C12H16Cl2AgN4O2 (P-1)

C12H16Cl2AgN4O2 was modelled from C12H16Cl2CuN4O2 (P-1) by replacing Cu by Ag.

Structure relaxed by r2SCAN+D3(BJ) in a DFT program.

Computing times, on virtual CPUs of a shared AMD EPYC server
Method | k-points | One run
r2SCAN+D3(BJ) | 8×4×3 | 3 min on 1 CPU
r2SCAN | 8×4×3 | 80 s on 2 CPUs
HSE06+D3(BJ) | 8×4×3 | 70 s on 8 CPUs
One run is the wall time to compute the 37-atom cell from scratch, at fixed geometry with those k-points, plus any analysis of its bands, orbitals and charges, which differs between methods.

The formation energy's elemental references include diamond-cubic C. The density of states is a broadened average over interpolated bands, and can be 20% or more from the value at the Fermi level itself. A review of the runs doubts the band gap, density of states and formation energy from r2SCAN+D3(BJ), r2SCAN and HSE06+D3(BJ), as a missing or small moment may come from starting with too little spin, or none.

Formation energy (eV/atom): r2SCAN+D3(BJ) gives −0.210
Volume per atom (Å³): r2SCAN+D3(BJ) gives 9.99
Density of states within 0.4 eV of E_F (states/eV per atom): r2SCAN+D3(BJ) gives 0.07

It has no band gap in r2SCAN+D3(BJ), and the states at the Fermi level are mainly Ag d and Cl p. It has none in HSE06+D3(BJ) either.

Triclinic, P-1 (No. 2), with a = 3.784 Å, b = 7.928 Å, c = 12.406 Å, α = 89.9°, β = 84.3°, γ = 86.2°
H 2i (0.652, 0.006, 0.2353), 2i (0.410, 0.417, 0.1996), 2i (0.417, 0.371, 0.4886), 2i (0.025, 0.611, 0.4495), 2i (0.287, 0.121, 0.3827), 2i (0.015, 0.707, 0.6412), 2i (0.850, 0.128, 0.4467), 2i (0.337, 0.623, 0.0476)
C 2i (0.409, 0.125, 0.7714), 2i (0.374, 0.241, 0.6867), 2i (0.462, 0.549, 0.2089), 2i (0.185, 0.301, 0.5132), 2i (0.069, 0.205, 0.4200), 2i (0.423, 0.660, 0.1242)
N 2i (0.565, 0.598, 0.3036), 2i (0.491, 0.823, 0.1360)
O 2i (0.274, 0.179, 0.5953)
Cl 2i (0.046, 0.195, 0.1008)
Ag 1d (1/2, 0, 0)